Crystal record: AgSnGe2Te4 (P2/m)

The starting structure is a calculated one from the Alexandria database (agm004810227).

Method
r2SCAN: meta-GGA DFT (VASP), gave the structure
HSE06: hybrid DFT (VASP), at the r2SCAN geometry
PBEsol: plane-wave DFT (VASP), relaxed for itself
PET-OMat-S: machine-learned potential, relaxed for itself

Computing times, on virtual CPUs of a shared Intel Xeon server
Method | k-points | One run
r2SCAN (VASP) | 5×9×5 | not given
r2SCAN (GPAW) | 5×9×5 | 2.9 min on 6 CPUs
PBEsol (VASP) | 5×9×5 | not given
TM (VASP) | 5×9×5 | not given
HSE06 (VASP) | 4×8×4 | not given
PET-OMat-S | n/a | under 1 s on 1 CPU
One run is the wall time to compute the 8-atom cell from scratch, at fixed geometry with those k-points, plus any analysis of its bands, orbitals and charges, which differs between methods. HSE06 (VASP) takes its exact exchange from every second k-point along each axis.

HSE06 tends to make a metal's bands too wide and its moments too large, so a GGA is often nearer to measurement. The density of states is a broadened average over interpolated bands, and can be 20% or more from the value at the Fermi level itself. The k-mesh alone can make changes of about 3% in the density of states, so its trend here is hardly resolved.

Structure
The crystal is monoclinic, P2/m (No. 10), with a = 7.354 Å, b = 4.237 Å, c = 7.388 Å, β = 109.2°. Its sites are Ge 1f (0, 1/2, 1/2), 1g (1/2, 0, 1/2); Ag 1a (0, 0, 0); Sn 1e (1/2, 1/2, 0); Te 2m (0.240, 0, 0.739), 2n (0.246, 1/2, 0.256).

Properties
Formation energy (eV/atom): r2SCAN gives −0.077, PBEsol gives −0.113, PET-OMat-S gives −0.116
Volume per atom (Å³): r2SCAN gives 27.17, PBEsol gives 26.16, PET-OMat-S gives 27.79
Bulk modulus (GPa): PET-OMat-S gives 48
Density of states at E_F (states/eV per atom): r2SCAN gives 0.42, HSE06 gives 0.34, PBEsol gives 0.43

It has no band gap in r2SCAN. It has none in HSE06 either.

Stability
At 0 K, PET-OMat-S finds it unstable, with imaginary vibration at the zone centre (down to 44i cm⁻¹).